Fe3Co3Pb2C2 (Pmmm)

The starting structure is that of Fe3SnC (Pm-3m), with Sn replaced by Pb and half of the Fe replaced by Co in one ordered arrangement.

The geometry is from PBEsol (Quantum ESPRESSO, 40 Ry cutoff) under symmetry constraints. Single-point runs followed with optB86b-vdW (VASP). Values from the machine-learned potential SevenNet-0 follow a separate relaxation.

Computing times, on virtual CPUs of a shared Intel Xeon server
Method | k-points | One run
PBEsol (Quantum ESPRESSO) | 8×8×4 | 5.5 min on 16 CPUs
optB86b-vdW (VASP) | 8×8×4 | not given
SevenNet-0 | n/a | under 1 s on 1 CPU
One run is the wall time to compute the 10-atom cell from scratch, at fixed geometry with those k-points, plus any analysis of its bands, orbitals and charges, which differs between methods.

The formation energy's elemental references include diamond-cubic C. The spins were started parallel, and another order may lie lower.

data_Fe3Co3Pb2C2
_symmetry_space_group_name_H-M 'Pmmm'
_symmetry_Int_Tables_number 47
_cell_length_a 3.847
_cell_length_b 3.863
_cell_length_c 7.732
_cell_angle_alpha 90
_cell_angle_beta 90
_cell_angle_gamma 90
loop_
_atom_site_label
_atom_site_fract_x
_atom_site_fract_y
_atom_site_fract_z
C1 0.5 0.5 0
C2 0.5 0.5 0.5
Fe1 0.5 0.5 0.2501
Fe2 0 0.5 0.5
Co1 0 0.5 0
Co2 0.5 0 0
Co3 0.5 0 0.5
Pb1 0 0 0.249

Property | PBEsol | SevenNet-0 | optB86b-vdW
Formation energy (eV/atom) | 0.229 | 0.252 | n/a
Spin moment per atom (μB) | 0.58 | n/a | 0.11
Volume per atom (Å³) | 11.49 | 12.05 | n/a
Bulk modulus (GPa) | n/a | 141 | n/a

It has no band gap in PBEsol, and the states at the Fermi level are mainly Fe d and Co d. PBEsol in the program GPAW has no result, as it didn't converge within the allowed steps. Local-orbital PBEsol in the program CP2K has no result, as it didn't converge within the allowed steps.

At 0 K, SevenNet-0 finds it unstable, with imaginary vibration in a supercell of 40 atoms (down to 66i cm⁻¹). In PBEsol it is unstable against its elements.